BaSr2NiS3O (C2/c)

BaSr2NiS3O was built from Ba3NiO4 (R-3c) by replacing 66.7% of the Ba by Sr in an ordered pattern, then replacing 75% of the O by S in an ordered pattern.

Structure relaxed by PBEsol in our DFT code. Also run on that structure: GAM (VASP). Relaxed separately: the hybrid HSE06 (our DFT code).

Computing times, on virtual CPUs of a shared AMD EPYC server
Method | k-points | One run
PBEsol (our DFT code) | 6×6×6 | 2.3 min on 4 CPUs
GAM (VASP) | 6×6×6 | not given
HSE06 (our DFT code) | 6×6×6 | 3.5 min on 16 CPUs
HSE06 (VASP) | 3×3×3 | not given
PBEsol+DMFT (w2dynamics) | 6×6×6 | not given
One run is the wall time to compute the 16-atom cell from scratch, at fixed geometry with those k-points, plus any analysis of its bands, orbitals and charges, which differs between methods. DMFT's k-points and times are for primitive cells, which can have fewer atoms, and one run covers its bands and all the iterations of its loop.

A machine-learned potential finds that this structure, once disturbed, distorts and gains at least 121 meV per atom. The formation energy's elemental references include the S8 molecule. GAM is a nonseparable gradient functional of the Minnesota family, made for molecules, including those with transition metals. The density of states is a broadened average over interpolated bands, and can be 20% or more from the value at the Fermi level itself. Bulk BaSr2NiS3O was computed with parallel spins. At its relaxed geometry under PBEsol, one antiparallel start ends within 15 meV per magnetic atom, so the true order is left open.

The crystal is monoclinic (C2/c). Its primitive cell in fractional coordinates:
a, b, c = 7.846, 7.846, 7.387 Å; α, β, γ = 66.11°, 66.11°, 70.21°
O 0 0 0
O 0.5 0.5 0.5
S 0.0197 0.4803 0.25
S 0.9803 0.5197 0.75
S 0.2503 0.9826 0.4914
S 0.7497 0.0174 0.5086
S 0.5174 0.2497 0.0086
S 0.4826 0.7503 0.9914
Ni 0.2535 0.2465 0.25
Ni 0.7465 0.7535 0.75
Ba 0.6681 0.8319 0.25
Ba 0.3319 0.1681 0.75
Sr 0.3041 0.616 0.7924
Sr 0.6959 0.384 0.2076
Sr 0.884 0.1959 0.7076
Sr 0.116 0.8041 0.2924

Method | Formation energy (eV/atom) | Spin moment per atom (μB) | Volume per atom (Å³) | Density of states within 0.4 eV of E_F (states/eV per atom)
PBEsol | −1.648 | 0.25 | 23.24 | 0.57
HSE06 | −1.811 | 0.25 | 24.86 | n/a
GAM | n/a | 0.25 | n/a | 0.49

It has no band gap in PBEsol, and the states at the Fermi level are mainly Ni d and S p. Dynamical mean-field theory (PBEsol+DMFT in w2dynamics; U = 8.9 eV and J = 0.93 eV on Ni d; a static U of 8 eV on O p and 3 eV on S p) describes the paramagnet at 600 K. Such results depend on U and J, and a gap is typically 0.6 eV off. The paramagnet is an insulator, whose states are 27% Ni d just below the gap and 83% just above. It has a gap of about 2.6 eV and unscreened d moments of up to 1.9 μB.

At 0 K, PBEsol finds it unstable, with imaginary vibration at the zone centre (down to 82i cm⁻¹).